Relaxed structures: BSe

The crystal structure of BSe was changed from R-3m to C2/m, Fmm2 or wurtzite. The composition was held, and the atoms and the lattice relaxed within each structure's symmetry.

BSe (R-3m), relaxed in optPBE-vdW (VASP):
{"group": "R-3m", "cell": {"a": 3.296, "c": 21.678}, "sites": [["B", "6c", 0, 0, 0.0388], ["Se", "6c", 0, 0, 0.2512]]}

BSe (P-3m1), relaxed in r2SCAN+rVV10 (VASP):
{"group": "P-3m1", "cell": {"a": 3.258, "c": 7.169}, "sites": [["B", "2c", 0, 0, 0.1173], ["Se", "2d", "1/3", "2/3", 0.7543]]}

BSe (P-3m1), relaxed in optPBE-vdW (VASP):
{"group": "P-3m1", "cell": {"a": 3.296, "c": 7.289}, "sites": [["B", "2c", 0, 0, 0.1155], ["Se", "2d", "1/3", "2/3", 0.2444]]}

BSe (Fmm2), relaxed in optPBE-vdW (VASP):
{"group": "Fmm2", "cell": {"a": 3.279, "b": 14.777, "c": 5.672}, "sites": [["B", "8c", 0, 0.0579, 0], ["Se", "8c", 0, 0.1226, 0.6666]]}

BSe (P63mc), unstable to distortion according to a learned potential, relaxed in r2SCAN+rVV10 (VASP):
{"group": "P6_3mc", "cell": {"a": 3.719, "c": 4.905}, "sites": [["B", "2b", "1/3", "2/3", 0.9777], ["Se", "2b", "1/3", "2/3", 0.3983]]}

BSe (P63mc), unstable to distortion according to a learned potential, relaxed in rev-vdW-DF2 (VASP):
{"group": "P6_3mc", "cell": {"a": 3.737, "c": 4.928}, "sites": [["B", "2b", "1/3", "2/3", 0.9773], ["Se", "2b", "1/3", "2/3", 0.3987]]}

BSe (P63mc), unstable to distortion according to a learned potential, relaxed in optPBE-vdW (VASP):
{"group": "P6_3mc", "cell": {"a": 3.785, "c": 4.998}, "sites": [["B", "2b", "1/3", "2/3", 0.9787], ["Se", "2b", "1/3", "2/3", 0.3973]]}
